Crystal record: Pb2Si2CGe3 (Amm2)

Pb2Si2CGe3 was derived from Sn2Si2CGe3 (Amm2; itself made from SiGe by substitution) by replacing Sn by Pb.

Structure relaxed by PBEsol in the program GPAW. Relaxed separately: the machine-learned potential PET-OMat-S and PBE (VASP).

Computing times, on virtual CPUs of a shared server
Method | k-points | One run
PBEsol (GPAW) | 10×6×6 | 2.9 min on 8 CPUs
PBE (VASP) | 10×6×6 | not given
rSCAN (VASP) | 10×6×6 | not given
PET-OMat-S | n/a | under 1 s on 1 CPU
One run is the wall time to compute the 8-atom cell from scratch, at fixed geometry with those k-points, plus any analysis of its bands, orbitals and charges, which differs between methods.

The cell's proportions changed by 34% as it relaxed. The density of states is a broadened average over interpolated bands, and can be 20% or more from the value at the Fermi level itself. The formation energy's elemental references include diamond-cubic C.

{"space_group": "Amm2 (No. 38)", "abc_angstrom": [3.945, 6.911, 13.327], "angles": [90, 90, 90], "sites": [["C", "2a", 0, 0, 0.6754], ["Si", "4d", 0, 0.2671, 0.2393], ["Ge", "4e", 0.5, 0.1847, 0.3371], ["Ge", "2a", 0, 0, 0.1245], ["Pb", "2b", 0.5, 0, 0.5675], ["Pb", "2b", 0.5, 0, 0.9798]]}

Property | Method and value
Formation energy (eV/atom) | PBEsol gives 0.350, PET-OMat-S gives 0.329, PBE gives 0.333
Volume per atom (Å³) | PBEsol gives 22.71, PET-OMat-S gives 23.86, PBE gives 23.96
Density of states at E_F (states/eV per atom) | PBEsol gives 0.31, PBE gives 0.30

It has no band gap in PBEsol.

At 0 K, PET-OMat-S finds it unstable against strain. In PBEsol it is unstable against its elements.